Tetragonal ScPt2Ga from first principles

ScPt2Ga was derived from ScPt2In (I-4m2) by replacing In by Ga.

Method
We optimised the atoms and lattice with plane-wave r2SCAN, keeping the symmetry. For comparison we relaxed it with the hybrid HSE06.

Computing times, on virtual CPUs of a shared AMD EPYC server
Method | k-points | One run
r2SCAN | 14×14×14 | 1.9 min on 1 CPU
r2SCAN+D3(BJ)-ATM+SOC | 14×14×14 | 2.1 min on 2 CPUs
HSE06 | 11×11×11 | 2.4 min on 8 CPUs
HISS | 11×11×11 | 2.6 min on 8 CPUs
One run is the wall time to compute the 4-atom cell from scratch, at fixed geometry with those k-points, plus any analysis of its bands, orbitals and charges, which differs between methods.

The plasma energy is the unscreened one, from the bands' slopes on the Fermi surface, which was sampled on a fine grid of its own, and not on the k-mesh. It is not the plasmon's energy, which is shifted by transitions between bands. Among metals that have been measured, Drude fits to optical data mostly come within 10% of such values for simple and noble metals. They are up to about 40% lower for transition metals and their compounds, and lower still for strongly correlated ones. The mean over directions is a root mean square. Spin-orbit coupling can matter with Pt: in tests on metals with 5d elements, it lowered the plasma energy by 5% typically and 17% at most. The resistivity is only the part that phonons cause in a perfect, ordered crystal, by the Boltzmann equation with harmonic phonons and no thermal expansion. In tests, half of 74 compounds measured 1.1 to 2 times r2SCAN's value, or 1.2 to 2.1 times PBEsol's, in part from their defects. A quarter measured more, carbides often several times as much, and a few about a third less than was computed. Spin-orbit coupling is left out, and can matter with Pt: in tests with Ta, W, Re, Ir and Pt, leaving it out put the resistivity 4 to 36% low. The mean over directions is the inverse of the mean conductivity, and is near a polycrystal's value. HSE06 tends to make a metal's bands too wide and its moments too large, so a GGA is often nearer to measurement.

Properties
Method | Formation energy (eV/atom) | Volume per atom (Å³) | Resistivity from phonons at 300 K (mean over directions), in μΩ cm | Drude plasma energy (mean over directions), in eV
r2SCAN | −1.013 | 15.99 | 19.7 | 5.00
HSE06 | −1.117 | 15.98 | n/a | n/a

It has no band gap in r2SCAN. It has none in HSE06 or HISS either.

Stability
At 0 K, r2SCAN finds no imaginary vibration in a supercell of 500 atoms.

Structure
The crystal is tetragonal (I-4m2). Its primitive cell in extended XYZ format, in Å:
4
Lattice="-1.9457 1.9457 4.2225 1.9457 -1.9457 4.2225 1.9457 1.9457 -4.2225" pbc="T T T"
Sc 0 0 0
Ga 0 1.946 2.111
Pt 0 0 4.223
Pt 1.946 0 2.111